Crystal record: BaMn4O7 (P63/m)

This crystal was derived from BaFe4O7 (P63/m) by replacing Fe by Mn.

How was it computed?
Our DFT code relaxed the cell in r2SCAN, with our DFT code's soft PAW datasets, plane waves to 500 eV, Gaussian smearing of 0.1 eV. A copy was also relaxed with PBEsol (our DFT code) and the machine-learned potential SevenNet-0.

Computing times, on virtual CPUs of a shared AMD EPYC server
Method | k-points | One run
r2SCAN (our DFT code) | 8×8×3 | 3.1 min on 2 CPUs
r2SCAN (VASP) | 8×8×3 | not given
PBEsol (our DFT code) | 8×8×3 | 2.9 min on 2 CPUs
HSE12s (our DFT code) | 4×4×1 | 1.8 min on 4 CPUs
HSE06 (our DFT code) | 8×8×3 | 94 s on 16 CPUs
HSE06 (VASP) | 4×4×1 | not given
SevenNet-0 | n/a | under 1 s on 1 CPU
One run is the wall time to compute the 24-atom cell from scratch, at fixed geometry with those k-points, plus any analysis of its bands, orbitals and charges, which differs between methods.

r2SCAN often misses the gap of magnetic compounds like this one. The formation energy's elemental references include antiferromagnetic fcc Mn. Bulk BaMn4O7 was computed with parallel spins. At its relaxed geometry under PBEsol, the lower of two antiparallel starts ends about 205 meV per magnetic atom lower, so the moment, gap and stability given are not the ground state's.

Where are the atoms?
data_BaMn4O7
_symmetry_space_group_name_H-M 'P63/m'
_symmetry_Int_Tables_number 176
_cell_length_a 5.094
_cell_length_b 5.094
_cell_length_c 14.128
_cell_angle_alpha 90
_cell_angle_beta 90
_cell_angle_gamma 120
loop_
_atom_site_label
_atom_site_fract_x
_atom_site_fract_y
_atom_site_fract_z
O1 0 0 0.25
O2 0.006 0.3787 0.0759
Mn1 0 0 0.1131
Mn2 0.6667 0.3333 0.0029
Ba1 0.3333 0.6667 0.25

What is known of its stability?
At 0 K, PBEsol finds no imaginary vibration at the zone centre.

What does the calculation predict?
Property | r2SCAN | PBEsol | SevenNet-0
Formation energy (eV/atom) | −2.236 | −1.852 | n/a
Spin moment per atom (μB) | 1.33 | 1.28 | n/a
Volume per atom (Å³) | 13.23 | 12.76 | 13.99
Bulk modulus (GPa) | n/a | n/a | 90
Highest TO phonon at Γ (cm⁻¹) | n/a | 582 | 556

It has no band gap in r2SCAN. PBEsol+DMFT in the program w2dynamics has no result, as it moved more charge than its fixed density allows.